Relaxed structures: BaSrPt2O6

Hydrostatic pressure was applied to BaSrPt2O6. The atoms and the lattice relaxed at each pressure.

BaSrPt2O6 (P-6m2), unstable to distortion according to a learned potential, relaxed in PBEsol (VASP):
{"group": "P-6m2", "cell": {"a": 5.5, "c": 5.529}, "sites": [["Ba", "1c", "1/3", "2/3", 0], ["O", "3j", 0.3546, 0.1773, 0], ["O", "3k", 0.5107, 0.0214, 0.5], ["Pt", "2i", "2/3", "1/3", 0.2499], ["Sr", "1b", 0, 0, 0.5]]}

BaSrPt2O6 (P-6m2), at 2.5 GPa, relaxed in r2SCAN (VASP):
{"group": "P-6m2", "cell": {"a": 5.508, "c": 5.475}, "sites": [["Ba", "1c", "1/3", "2/3", 0], ["O", "3j", 0.3514, 0.1757, 0], ["O", "3k", 0.5092, 0.0184, 0.5], ["Pt", "2i", "2/3", "1/3", 0.2499], ["Sr", "1b", 0, 0, 0.5]]}

BaSrPt2O6 (P-6m2), at 2.5 GPa, relaxed in PBEsol (VASP):
{"group": "P-6m2", "cell": {"a": 5.445, "c": 5.49}, "sites": [["Ba", "1c", "1/3", "2/3", 0], ["O", "3j", 0.3508, 0.1754, 0], ["O", "3k", 0.5089, 0.0177, 0.5], ["Pt", "2i", "2/3", "1/3", 0.2499], ["Sr", "1b", 0, 0, 0.5]]}

BaSrPt2O6 (P-6m2), at 5 GPa, relaxed in r2SCAN (VASP):
{"group": "P-6m2", "cell": {"a": 5.46, "c": 5.439}, "sites": [["Ba", "1c", "1/3", "2/3", 0], ["O", "3j", 0.3481, 0.1741, 0], ["O", "3k", 0.5077, 0.0153, 0.5], ["Pt", "2i", "2/3", "1/3", 0.2499], ["Sr", "1b", 0, 0, 0.5]]}

BaSrPt2O6 (P-6m2), at 5 GPa, relaxed in PBEsol (VASP):
{"group": "P-6m2", "cell": {"a": 5.398, "c": 5.454}, "sites": [["Ba", "1c", "1/3", "2/3", 0], ["O", "3j", 0.3475, 0.1737, 0], ["O", "3k", 0.5073, 0.0145, 0.5], ["Pt", "2i", "2/3", "1/3", 0.2499], ["Sr", "1b", 0, 0, 0.5]]}

BaSrPt2O6 (P-6m2), at 7.5 GPa, relaxed in r2SCAN (VASP):
{"group": "P-6m2", "cell": {"a": 5.418, "c": 5.407}, "sites": [["Ba", "1c", "1/3", "2/3", 0], ["O", "3j", 0.3452, 0.1726, 0], ["O", "3k", 0.5063, 0.0126, 0.5], ["Pt", "2i", "2/3", "1/3", 0.2499], ["Sr", "1b", 0, 0, 0.5]]}

BaSrPt2O6 (P-6m2), at 7.5 GPa, relaxed in PBEsol (VASP):
{"group": "P-6m2", "cell": {"a": 5.356, "c": 5.419}, "sites": [["Ba", "1c", "1/3", "2/3", 0], ["O", "3j", 0.3444, 0.1722, 0], ["O", "3k", 0.5058, 0.0116, 0.5], ["Pt", "2i", "2/3", "1/3", 0.2498], ["Sr", "1b", 0, 0, 0.5]]}
